Relaxed structures: W2As3

In W2As3, every W atom was replaced by Nb, Mo or Ta. Each began in the structure of W2As3, and the atoms and the lattice relaxed within its symmetry.

W2As3 (C2/m), relaxed in rSCAN (VASP):
{"group": "C2/m", "cell": {"a": 13.327, "b": 3.307, "c": 9.593, "beta": 124.8}, "sites": [["As", "4i", 0.0852, 0.5, 0.3136], ["As", "4i", 0.106, 0, 0.6312], ["As", "4i", 0.125, 0, 0.0459], ["W", "4i", 0.1529, 0.5, 0.8725], ["W", "4i", 0.2477, 0, 0.3726]]}

Nb2As3 (C2/m), relaxed in rSCAN (VASP):
{"group": "C2/m", "cell": {"a": 13.937, "b": 3.374, "c": 10.1, "beta": 124.84}, "sites": [["As", "4i", 0.0929, 0.5, 0.3112], ["As", "4i", 0.1003, 0, 0.627], ["As", "4i", 0.1377, 0, 0.0483], ["Nb", "4i", 0.1425, 0.5, 0.8569], ["Nb", "4i", 0.2458, 0.5, 0.6291]]}

Mo2As3 (C2/m), relaxed in PBEsol (VASP):
{"group": "C2/m", "cell": {"a": 13.314, "b": 3.214, "c": 9.595, "beta": 124.43}, "sites": [["As", "4i", 0.0835, 0.5, 0.3132], ["As", "4i", 0.105, 0, 0.6289], ["As", "4i", 0.1256, 0, 0.0475], ["Mo", "4i", 0.15, 0.5, 0.8658], ["Mo", "4i", 0.2473, 0, 0.3721]]}

Mo2As3 (C2/m), relaxed in rSCAN (VASP):
{"group": "C2/m", "cell": {"a": 13.427, "b": 3.264, "c": 9.67, "beta": 124.74}, "sites": [["As", "4i", 0.0867, 0.5, 0.3152], ["As", "4i", 0.1047, 0, 0.6289], ["As", "4i", 0.1297, 0, 0.0471], ["Mo", "4i", 0.1491, 0.5, 0.865], ["Mo", "4i", 0.2481, 0, 0.3718]]}

Ta2As3 (C2/m), relaxed in rSCAN (VASP):
{"group": "C2/m", "cell": {"a": 13.739, "b": 3.407, "c": 9.962, "beta": 124.54}, "sites": [["As", "4i", 0.0928, 0.5, 0.3123], ["As", "4i", 0.1017, 0, 0.6292], ["As", "4i", 0.134, 0, 0.0454], ["Ta", "4i", 0.144, 0.5, 0.8583], ["Ta", "4i", 0.2464, 0.5, 0.6301]]}

Nb2As3 (C2/m), held on the lattice of W2As3, relaxed in PBEsol (VASP):
{"group": "C2/m", "cell": {"a": 13.309, "b": 3.26, "c": 9.571, "beta": 124.55}, "sites": [["As", "4i", 0.0823, 0.5, 0.3021], ["As", "4i", 0.1007, 0, 0.627], ["As", "4i", 0.1185, 0, 0.0451], ["Nb", "4i", 0.1504, 0.5, 0.8644], ["Nb", "4i", 0.2473, 0.5, 0.6261]]}

Nb2As3 (C2/m), held on the lattice of W2As3, relaxed in rSCAN (VASP):
{"group": "C2/m", "cell": {"a": 13.33, "b": 3.307, "c": 9.594, "beta": 124.8}, "sites": [["As", "4i", 0.085, 0.5, 0.3034], ["As", "4i", 0.1001, 0, 0.6268], ["As", "4i", 0.1185, 0, 0.0424], ["Nb", "4i", 0.1487, 0.5, 0.8629], ["Nb", "4i", 0.2468, 0.5, 0.6274]]}
